Crystal record: LiGa2Ge (P4/mmm)

This crystal was built from MgGa2Ge (P4/mmm) by replacing Mg by Li.

Method
We optimised the atoms and lattice with plane-wave PBEsol in our DFT code, keeping the symmetry. For comparison we relaxed it with the machine-learned potential PET-OMat-S.

Computing times, on virtual CPUs of a shared AMD EPYC server
Method | k-points | One run
PBEsol (our DFT code) | 9×9×9 | 19 s on 1 CPU
r2SCAN (our DFT code) | 9×9×9 | 14 s on 1 CPU
MS-B86bl (VASP) | 9×9×9 | not given
HSE06 (our DFT code) | 7×7×7 | 33 s on 2 CPUs
PET-OMat-S | n/a | under 1 s on 1 CPU
One run is the wall time to compute the 4-atom cell from scratch, at fixed geometry with those k-points, plus any analysis of its bands, orbitals and charges, which differs between methods.

A machine-learned potential finds that this structure, once disturbed, distorts and gains at least 7 meV per atom. The plasma energy is the unscreened one, from the bands' slopes on the Fermi surface, which was sampled on a fine grid of its own, and not on the k-mesh. It is not the plasmon's energy, which is shifted by transitions between bands. Among metals that have been measured, Drude fits to optical data mostly come within 10% of such values for simple and noble metals. They are up to about 40% lower for transition metals and their compounds, and lower still for strongly correlated ones. The mean over directions is a root mean square. The product ρλ of resistivity and mean free path follows from the Fermi surface alone, which was sampled on a fine grid of its own, and not on the k-mesh. It assumes one mean free path λ for all electrons, and gives neither ρ nor λ by itself. The smaller it is, the less resistivity a thin film's or wire's surfaces add. As a guide to real films it is rough: among metals that have been measured, fits to resistivity against thickness match it for some, and are larger for most, at times tenfold. The mean over directions is a harmonic one.

Structure
The crystal is tetragonal (P4/mmm). Its primitive cell in fractional coordinates:
a, b, c = 3.999, 3.999, 4.098 Å; α, β, γ = 90°, 90°, 90°
Li 0 0 0
Ga 0 0.5 0.5
Ga 0.5 0 0.5
Ge 0.5 0.5 0

Properties
Property | PBEsol | PET-OMat-S
Formation energy (eV/atom) | −0.158 | −0.131
Volume per atom (Å³) | 16.38 | 17.26
Drude plasma energy (mean over directions), in eV | 9.56 | n/a
Resistivity times mean free path, ρλ (mean over directions), in 10⁻¹⁶ Ω m² | 7.48 | n/a

It has no band gap in PBEsol, and the states at the Fermi level are mainly Ga p, Ge p and Ga s. It has none in HSE06 either.

Stability
At 0 K, PBEsol finds no imaginary vibration at the zone centre, though PET-OMat-S finds a vibration that is very soft or unstable.